Relaxed structures: Cd3ZnS3Te

In Cd3ZnS3Te, one Zn atom in 4 was replaced by Mg, Mn or Cu. All runs used one cell of 32 atoms, in which the atoms and the lattice relaxed.

Cd3ZnS3Te (Cm), relaxed in r2SCAN:
{"group": "Cm", "cell": {"a": 15.595, "b": 4.17, "c": 7.23, "beta": 117.39}, "sites": [["Cd", "2a", 0.237, 0, 0.8843], ["Cd", "2a", 0.2449, 0.5, 0.4275], ["Cd", "2a", 0.499, 0, 0.8377], ["S", "2a", 0.0549, 0, 0.7069], ["S", "2a", 0.0602, 0.5, 0.2433], ["S", "2a", 0.3138, 0, 0.6454], ["Te", "2a", 0.3233, 0.5, 0.1545], ["Zn", "2a", 0.0129, 0, 0.3463]]}

Cd3ZnS3Te (Cm), relaxed in PBEsol:
{"group": "Cm", "cell": {"a": 15.459, "b": 4.132, "c": 7.166, "beta": 117.42}, "sites": [["Cd", "2a", 0.2368, 0, 0.8843], ["Cd", "2a", 0.2447, 0.5, 0.4276], ["Cd", "2a", 0.4991, 0, 0.8377], ["S", "2a", 0.0547, 0, 0.7073], ["S", "2a", 0.0602, 0.5, 0.2425], ["S", "2a", 0.3138, 0, 0.6456], ["Te", "2a", 0.3234, 0.5, 0.155], ["Zn", "2a", 0.0133, 0, 0.3461]]}

Cd3ZnS3Te (Cm), relaxed in r2SCAN+rVV10:
{"group": "Cm", "cell": {"a": 15.521, "b": 4.148, "c": 7.187, "beta": 117.29}, "sites": [["Cd", "2a", 0.2362, 0, 0.8834], ["Cd", "2a", 0.2451, 0.5, 0.4274], ["Cd", "2a", 0.499, 0, 0.839], ["S", "2a", 0.0543, 0, 0.7069], ["S", "2a", 0.0605, 0.5, 0.2439], ["S", "2a", 0.3141, 0, 0.6455], ["Te", "2a", 0.3237, 0.5, 0.1538], ["Zn", "2a", 0.0131, 0, 0.3463]]}

Cd3ZnS3Te (Cm), relaxed in r2SCANh:
{"group": "Cm", "cell": {"a": 15.576, "b": 4.166, "c": 7.222, "beta": 117.4}, "sites": [["Cd", "2a", 0.2371, 0, 0.8845], ["Cd", "2a", 0.245, 0.5, 0.4277], ["Cd", "2a", 0.4989, 0, 0.8375], ["S", "2a", 0.0549, 0, 0.7074], ["S", "2a", 0.0603, 0.5, 0.2429], ["S", "2a", 0.3137, 0, 0.6454], ["Te", "2a", 0.3231, 0.5, 0.1544], ["Zn", "2a", 0.0129, 0, 0.3463]]}

Mg substituting for Zn in Cd3ZnS3Te (Cm), 1 in 4, relaxed in r2SCAN:
32
Lattice="0 -8.3874 0 3.3914 -4.1937 -6.4054 12.2136 4.1937 6.5411" pbc="T T T"
Cd 2.867 -10.489 -5.361
Cd 2.867 -6.286 -5.361
S 5.105 -10.483 -4.103
S 5.105 -6.292 -4.103
Cd 5.433 -8.387 -2.704
Cd 5.434 -4.194 -2.709
Zn 8.773 -6.289 -2.156
Zn 8.773 -2.098 -2.156
S 7.695 -8.387 -1.498
S 7.694 -4.194 -1.509
Te 3.284 -8.387 -0.964
Te 11.071 -6.274 -0.888
Te 3.334 -4.194 -0.924
Te 11.071 -2.113 -0.888
Cd 3.728 -6.307 0.785
Cd 3.728 -2.081 0.785
Cd 11.51 0 0.807
Cd 11.532 -4.194 0.859
Cd 7.246 -4.194 1.087
Cd 7.296 0 1.116
S 5.973 -6.299 1.943
S 5.973 -2.088 1.943
S 13.773 0 1.928
S 13.772 -4.194 2.016
S 9.492 -4.194 2.34
S 9.539 0 2.384
Cd 9.807 -2.125 3.763
Cd 9.807 2.125 3.763
Zn 13.176 -4.194 4.335
Mg 13.122 0 4.304
S 12.053 -2.169 4.991
S 12.053 2.169 4.991

Mg substituting for Zn in Cd3ZnS3Te (Cm), 1 in 4, relaxed in PBEsol:
32
Lattice="0 -8.3177 0 3.3637 -4.1589 -6.3481 12.1031 4.1589 6.4769" pbc="T T T"
Cd 2.847 -10.4 -5.311
Cd 2.847 -6.236 -5.311
S 5.066 -10.395 -4.068
S 5.066 -6.24 -4.068
Cd 5.389 -8.318 -2.68
Cd 5.384 -4.159 -2.686
Zn 8.687 -6.237 -2.139
Zn 8.687 -2.081 -2.139
S 7.627 -8.318 -1.481
S 7.622 -4.159 -1.494
Te 3.257 -8.318 -0.958
Te 10.971 -6.22 -0.884
Te 3.3 -4.159 -0.918
Te 10.971 -2.098 -0.884
Cd 3.7 -6.254 0.776
Cd 11.437 -4.159 0.849
Cd 3.7 -2.063 0.776
Cd 11.412 0 0.793
Cd 7.181 -4.159 1.074
Cd 7.234 0 1.106
S 5.926 -6.247 1.92
S 5.926 -2.071 1.92
S 13.659 0 1.891
S 13.658 -4.159 1.991
S 9.409 -4.159 2.313
S 9.459 0 2.361
Cd 9.716 -2.11 3.725
Cd 9.716 2.11 3.725
Zn 13.055 -4.159 4.29
Mg 12.983 0 4.254
S 11.936 -2.163 4.949
S 11.936 2.163 4.949

Mg substituting for Zn in Cd3ZnS3Te (Cm), 1 in 4, relaxed in r2SCAN+rVV10:
32
Lattice="0 -8.3448 0 3.3667 -4.1724 -6.3687 12.1607 4.1724 6.5228" pbc="T T T"
Cd 2.853 -10.434 -5.338
Cd 2.853 -6.255 -5.338
S 5.074 -10.43 -4.076
S 5.074 -6.26 -4.076
Cd 5.399 -8.345 -2.682
Cd 5.395 -4.172 -2.686
Zn 8.721 -6.257 -2.134
Zn 8.721 -2.088 -2.134
S 7.653 -8.345 -1.485
S 7.649 -4.172 -1.498
Te 3.26 -8.345 -0.95
Te 11.005 -6.242 -0.864
Te 3.304 -4.172 -0.908
Te 11.005 -2.103 -0.864
Cd 3.722 -6.276 0.792
Cd 3.722 -2.069 0.792
Cd 11.465 0 0.821
Cd 11.488 -4.172 0.876
Cd 7.214 -4.172 1.08
Cd 7.269 0 1.112
S 5.956 -6.268 1.941
S 5.956 -2.077 1.941
S 13.716 0 1.935
S 13.717 -4.172 2.023
S 9.444 -4.172 2.337
S 9.493 0 2.385
Cd 9.755 -2.116 3.756
Cd 9.755 2.116 3.756
Zn 13.113 -4.172 4.328
Mg 13.053 0 4.296
S 11.994 -2.16 4.976
S 11.994 2.16 4.976

Mg substituting for Zn in Cd3ZnS3Te (Cm), 1 in 4, relaxed in HSE06:
32
Lattice="0 -8.4057 0 3.406 -4.2028 -6.4233 12.2264 4.2028 6.5383" pbc="T T T"
Cd 2.876 -10.512 -5.367
Cd 2.876 -6.299 -5.367
S 5.127 -10.506 -4.119
S 5.127 -6.305 -4.119
Cd 5.446 -8.406 -2.719
Cd 5.448 -4.203 -2.723
Zn 8.791 -6.303 -2.171
Zn 8.791 -2.102 -2.171
S 7.703 -8.406 -1.499
S 7.702 -4.203 -1.508
Te 3.303 -8.406 -0.971
Te 11.106 -6.29 -0.909
Te 3.345 -4.203 -0.939
Te 11.106 -2.116 -0.909
Cd 3.723 -6.316 0.771
Cd 11.541 -4.203 0.835
Cd 3.723 -2.089 0.771
Cd 11.522 0 0.789
Cd 7.26 -4.203 1.093
Cd 7.301 0 1.118
S 5.975 -6.311 1.928
S 5.975 -2.094 1.928
S 13.789 0 1.913
S 13.789 -4.203 1.99
S 9.516 -4.203 2.338
S 9.557 0 2.374
Cd 9.825 -2.125 3.757
Cd 9.825 2.125 3.757
Zn 13.194 -4.203 4.325
Mg 13.141 0 4.294
S 12.068 -2.165 4.996
S 12.068 2.165 4.996

Mg substituting for Zn in Cd3ZnS3Te (Cm), 1 in 4, relaxed in r2SCANh:
32
Lattice="0 -8.3766 0 3.3875 -4.1883 -6.3973 12.1971 4.1883 6.5315" pbc="T T T"
Cd 2.864 -10.475 -5.353
Cd 2.864 -6.278 -5.353
S 5.101 -10.47 -4.099
S 5.101 -6.284 -4.099
Cd 5.425 -8.377 -2.701
Cd 5.426 -4.188 -2.707
Zn 8.761 -6.281 -2.153
Zn 8.761 -2.096 -2.153
S 7.682 -8.377 -1.494
S 7.681 -4.188 -1.505
Te 3.282 -8.377 -0.962
Te 11.06 -6.267 -0.888
Te 3.331 -4.188 -0.923
Te 11.06 -2.11 -0.888
Cd 3.722 -6.298 0.782
Cd 3.722 -2.079 0.782
Cd 11.494 0 0.804
Cd 11.516 -4.188 0.855
Cd 7.238 -4.188 1.087
Cd 7.286 0 1.115
S 5.965 -6.291 1.937
S 5.965 -2.086 1.937
S 13.754 0 1.924
S 13.754 -4.188 2.008
S 9.482 -4.188 2.338
S 9.527 0 2.379
Cd 9.794 -2.121 3.756
Cd 9.794 2.121 3.756
Zn 13.158 -4.188 4.327
Mg 13.105 0 4.297
S 12.036 -2.165 4.986
S 12.036 2.165 4.986

Mn substituting for Zn in Cd3ZnS3Te (Cm), 1 in 4, spin-polarized, relaxed in r2SCAN:
32
Lattice="0 -8.3784 0 3.39 -4.1892 -6.3984 12.2033 4.1892 6.5312" pbc="T T T"
Cd 2.868 -10.475 -5.354
Cd 2.868 -6.282 -5.354
S 5.105 -10.472 -4.099
S 5.105 -6.285 -4.099
Cd 5.429 -8.378 -2.7
Cd 5.425 -4.189 -2.701
Zn 8.768 -6.283 -2.154
Zn 8.768 -2.095 -2.154
S 7.69 -8.378 -1.497
S 7.687 -4.189 -1.505
Te 3.285 -8.378 -0.957
Te 3.283 -4.189 -0.958
Te 11.069 -6.275 -0.889
Te 11.069 -2.103 -0.889
Cd 3.72 -6.283 0.774
Cd 11.522 -4.189 0.85
Cd 3.72 -2.096 0.774
Cd 11.506 0 0.822
Cd 7.25 -4.189 1.091
Cd 7.281 0 1.112
S 5.962 -6.287 1.936
S 5.962 -2.091 1.936
S 13.762 -4.189 2.006
S 13.764 0 1.953
S 9.493 -4.189 2.344
S 9.521 0 2.378
Cd 9.811 -2.116 3.76
Cd 9.811 2.116 3.76
Zn 13.175 -4.189 4.322
Mn 13.087 0 4.294
S 12.062 -2.153 4.98
S 12.062 2.153 4.98

Mn substituting for Zn in Cd3ZnS3Te (Cm), 1 in 4, spin-polarized, relaxed in PBEsol:
32
Lattice="0 -8.2908 0 3.3594 -4.1454 -6.3344 12.0851 4.1454 6.4615" pbc="T T T"
Cd 2.844 -10.365 -5.303
Cd 2.844 -6.217 -5.303
S 5.06 -10.363 -4.06
S 5.06 -6.219 -4.06
Cd 5.376 -8.291 -2.671
Cd 5.369 -4.145 -2.668
Zn 8.677 -6.219 -2.133
Zn 8.677 -2.072 -2.133
S 7.613 -8.291 -1.477
S 7.609 -4.145 -1.484
Te 3.206 -4.145 -0.981
Te 3.254 -8.291 -0.945
Te 10.967 -6.214 -0.886
Te 10.967 -2.077 -0.886
Cd 3.686 -6.201 0.758
Cd 11.417 -4.145 0.835
Cd 3.686 -2.09 0.758
Cd 11.407 0 0.825
Cd 7.19 -4.145 1.084
Cd 7.205 0 1.099
S 5.905 -6.217 1.91
S 5.905 -2.073 1.91
S 13.636 -4.145 1.978
S 13.64 0 1.952
S 9.411 -4.145 2.322
S 9.425 0 2.348
Cd 9.729 -2.089 3.724
Cd 9.729 2.089 3.724
Mn 12.931 0 4.234
Zn 13.047 -4.145 4.272
S 11.961 -2.114 4.927
S 11.961 2.114 4.927

Mn substituting for Zn in Cd3ZnS3Te (Cm), 1 in 4, spin-polarized, relaxed in r2SCAN+rVV10:
32
Lattice="0 -8.3344 0 3.365 -4.1672 -6.3606 12.1493 4.1672 6.5117" pbc="T T T"
Cd 2.854 -10.419 -5.33
Cd 2.854 -6.25 -5.33
S 5.072 -10.417 -4.071
S 5.072 -6.252 -4.071
Cd 5.393 -8.334 -2.677
Cd 5.387 -4.167 -2.678
Zn 8.715 -6.25 -2.132
Zn 8.715 -2.084 -2.132
S 7.646 -8.334 -1.483
S 7.641 -4.167 -1.493
Te 3.26 -8.334 -0.942
Te 11.002 -6.242 -0.865
Te 3.25 -4.167 -0.946
Te 11.002 -2.093 -0.865
Cd 3.714 -6.248 0.779
Cd 3.714 -2.087 0.779
Cd 11.461 0 0.838
Cd 11.476 -4.167 0.866
Cd 7.219 -4.167 1.085
Cd 7.252 0 1.107
S 5.944 -6.254 1.934
S 5.944 -2.08 1.934
S 13.705 -4.167 2.013
S 13.708 0 1.961
S 9.445 -4.167 2.341
S 9.474 0 2.377
Cd 9.759 -2.106 3.754
Cd 9.759 2.106 3.754
Zn 13.112 -4.167 4.314
Mn 13.014 0 4.285
S 12.003 -2.143 4.964
S 12.003 2.143 4.964

Mn substituting for Zn in Cd3ZnS3Te (Cm), 1 in 4, spin-polarized, relaxed in HSE06:
32
Lattice="0 -8.4037 0 3.4058 -4.2018 -6.4206 12.2194 4.2018 6.5322" pbc="T T T"
Cd 2.878 -10.507 -5.363
Cd 2.878 -6.3 -5.363
S 5.127 -10.503 -4.117
S 5.127 -6.304 -4.117
Cd 5.445 -8.404 -2.717
Cd 5.444 -4.202 -2.72
Zn 8.788 -6.302 -2.172
Zn 8.788 -2.102 -2.172
S 7.701 -8.404 -1.5
S 7.699 -4.202 -1.508
Te 3.304 -8.404 -0.969
Te 3.319 -4.202 -0.958
Te 11.104 -6.292 -0.91
Te 11.104 -2.111 -0.91
Cd 3.719 -6.307 0.765
Cd 11.535 -4.202 0.829
Cd 3.719 -2.097 0.765
Cd 11.518 0 0.796
Cd 7.261 -4.202 1.094
Cd 7.292 0 1.115
S 5.969 -6.307 1.924
S 5.969 -2.096 1.924
S 13.786 0 1.922
S 13.782 -4.202 1.984
S 9.516 -4.202 2.338
S 9.546 0 2.37
Cd 9.825 -2.122 3.754
Cd 9.825 2.122 3.754
Zn 13.193 -4.202 4.317
Mn 13.118 0 4.289
S 12.07 -2.16 4.99
S 12.07 2.16 4.99

Mn substituting for Zn in Cd3ZnS3Te (Cm), 1 in 4, spin-polarized, relaxed in r2SCANh:
32
Lattice="0 -8.3724 0 3.387 -4.1862 -6.3929 12.1891 4.1862 6.5237" pbc="T T T"
Cd 2.866 -10.468 -5.347
Cd 2.866 -6.277 -5.347
S 5.101 -10.464 -4.096
S 5.101 -6.281 -4.096
Cd 5.423 -8.372 -2.699
Cd 5.42 -4.186 -2.703
Zn 8.758 -6.278 -2.153
Zn 8.758 -2.094 -2.153
S 7.68 -8.372 -1.494
S 7.676 -4.186 -1.503
Te 3.284 -8.372 -0.958
Te 11.058 -6.269 -0.889
Te 3.296 -4.186 -0.947
Te 11.058 -2.104 -0.889
Cd 3.716 -6.283 0.773
Cd 11.508 -4.186 0.847
Cd 3.716 -2.089 0.773
Cd 11.491 0 0.814
Cd 7.24 -4.186 1.089
Cd 7.275 0 1.112
S 5.957 -6.284 1.932
S 5.957 -2.088 1.932
S 13.749 0 1.938
S 13.746 -4.186 2.001
S 9.482 -4.186 2.339
S 9.514 0 2.375
Cd 9.795 -2.116 3.753
Cd 9.795 2.116 3.753
Zn 13.158 -4.186 4.317
Mn 13.078 0 4.291
S 12.04 -2.157 4.978
S 12.04 2.157 4.978

Cu substituting for Zn in Cd3ZnS3Te (Cm), 1 in 4, relaxed in r2SCAN:
32
Lattice="0 -8.1107 0 3.4184 -4.0554 -6.4432 12.2907 4.0554 6.5689" pbc="T T T"
S 5.142 -10.14 -4.185
S 5.142 -6.081 -4.185
Cd 5.458 -8.111 -2.728
Cd 5.465 -4.055 -2.704
Zn 8.824 -6.085 -2.158
Zn 8.824 -2.026 -2.158
S 7.709 -8.111 -1.488
S 7.722 -4.055 -1.484
Te 3.221 -4.055 -1.09
Te 3.296 -8.111 -0.997
Te 11.171 -6.093 -0.955
Te 11.171 -2.018 -0.955
Cd 3.755 -6.019 0.792
Cd 3.755 -2.091 0.792
Cd 11.632 -4.055 0.875
Cd 11.664 0 0.902
Cd 15.151 -6.123 1.133
Cd 7.339 -4.055 1.121
Cd 15.151 -1.988 1.133
Cd 7.336 0 1.121
S 5.972 -6.081 1.973
S 13.843 -4.055 2.037
S 5.972 -2.03 1.973
S 13.844 0 2.07
S 9.587 -4.055 2.33
S 9.585 0 2.327
Cd 9.967 -2.026 3.806
Cd 9.967 2.026 3.806
Zn 13.205 -4.055 4.345
Cu 13.187 0 4.351
S 12.179 -2.016 5.012
S 12.179 2.016 5.012

Cu substituting for Zn in Cd3ZnS3Te (Cm), 1 in 4, relaxed in PBEsol:
32
Lattice="0 -8.0089 0 3.3945 -4.0045 -6.3885 12.1906 4.0045 6.5057" pbc="T T T"
S 5.103 -10.015 -4.159
S 5.103 -6.003 -4.159
Cd 5.413 -8.009 -2.705
Cd 5.425 -4.004 -2.677
Zn 8.749 -6.009 -2.139
Zn 8.749 -2 -2.139
S 7.639 -8.009 -1.47
S 7.655 -4.004 -1.465
Te 3.184 -4.004 -1.1
Te 3.267 -8.009 -0.994
Te 11.087 -6.018 -0.961
Te 11.087 -1.991 -0.961
Cd 3.731 -5.935 0.785
Cd 3.731 -2.074 0.785
Cd 11.547 -4.004 0.862
Cd 11.578 0 0.892
Cd 15.029 -6.047 1.114
Cd 7.283 -4.004 1.11
Cd 15.029 -1.962 1.114
Cd 7.279 0 1.109
S 5.925 -6.004 1.955
S 13.737 -4.004 2.015
S 5.925 -2.005 1.955
S 13.734 0 2.064
S 9.515 -4.004 2.3
S 9.512 0 2.296
Cd 9.892 -2.001 3.771
Cd 9.892 2.001 3.771
Zn 13.091 -4.004 4.303
Cu 13.069 0 4.293
S 12.084 -1.977 4.967
S 12.084 1.977 4.967

Cu substituting for Zn in Cd3ZnS3Te (Cm), 1 in 4, relaxed in r2SCAN+rVV10:
32
Lattice="0 -8.0458 0 3.4021 -4.0229 -6.4131 12.2488 4.0229 6.5472" pbc="T T T"
S 5.12 -10.059 -4.172
S 5.12 -6.033 -4.172
Cd 5.428 -8.046 -2.709
Cd 5.442 -4.023 -2.688
Zn 8.785 -6.036 -2.14
Zn 8.785 -2.009 -2.14
S 7.671 -8.046 -1.476
S 7.685 -4.023 -1.471
Te 3.199 -4.023 -1.093
Te 3.276 -8.046 -0.987
Te 11.124 -6.044 -0.947
Te 11.124 -2.001 -0.947
Cd 3.753 -5.963 0.793
Cd 3.753 -2.083 0.793
Cd 11.603 -4.023 0.883
Cd 11.632 0 0.911
Cd 15.101 -6.074 1.131
Cd 7.318 -4.023 1.116
Cd 15.101 -1.972 1.131
Cd 7.312 0 1.114
S 5.955 -6.032 1.973
S 13.801 -4.023 2.042
S 5.955 -2.014 1.973
S 13.798 0 2.079
S 9.553 -4.023 2.318
S 9.549 0 2.314
Cd 9.93 -2.01 3.797
Cd 9.93 2.01 3.797
Zn 13.157 -4.023 4.335
Cu 13.131 0 4.338
S 12.133 -1.997 4.997
S 12.133 1.997 4.997
